Mg2CdZnTe4 (Pm)

The starting structure is that of CdTe (F-43m), with 1/2 of the Cd replaced by Mg and 1/4 of the Cd replaced by Zn in one ordered arrangement.

How was it computed?
PBEsol: plane-wave DFT (VASP), gave the structure
HSE06@PBE: hybrid DFT (GPAW), at the PBEsol geometry
PET-OMat-S: machine-learned potential, relaxed for itself

Computing times, on virtual CPUs of a shared server
Method | k-points | One run
PBEsol (VASP) | 3×5×3 | not given
SCAN (GPAW) | 3×5×3 | 9.6 min on 4 CPUs
HSE06@PBE (GPAW) | 2×3×2 | 1.8 min on 2 CPUs
PET-OMat-S | n/a | under 1 s on 1 CPU
One run is the wall time to compute the 8-atom cell from scratch, at fixed geometry with those k-points, plus any analysis of its bands, orbitals and charges, which differs between methods.

Spin-orbit coupling is left out of the properties listed below, though the crystal holds Te.

Where are the atoms?
{"space_group": "Pm (No. 6)", "abc_angstrom": [7.791, 4.494, 7.794], "angles": [90, 109.4, 90], "sites": [["Mg", "1a", 0.9977, 0, 0.9993], ["Mg", "1b", 0.5023, 0.5, 0.0008], ["Zn", "1b", 0.9995, 0.5, 0.4999], ["Cd", "1a", 0.5018, 0, 0.5002], ["Te", "1b", 0.3604, 0.5, 0.6231], ["Te", "1a", 0.8857, 0, 0.6175], ["Te", "1a", 0.3728, 0, 0.1205], ["Te", "1b", 0.8798, 0.5, 0.1387]]}

What is known of its stability?
At 0 K, PBEsol finds no imaginary vibration at the zone centre.

What does the calculation predict?
Band gap (eV): PBEsol gives 1.23, HSE06@PBE gives 2.10
Formation energy (eV/atom): PBEsol gives −0.589, PET-OMat-S gives −0.664
Volume per atom (Å³): PBEsol gives 32.17, PET-OMat-S gives 33.70
Bulk modulus (GPa): PBEsol gives 41, PET-OMat-S gives 36

In PBEsol the gap is direct; the valence edge is mainly Te p; the conduction edge is mainly Te s and Zn s. Local-orbital PBE+D3(BJ) in the program CP2K has no result, as it failed a test of convergence.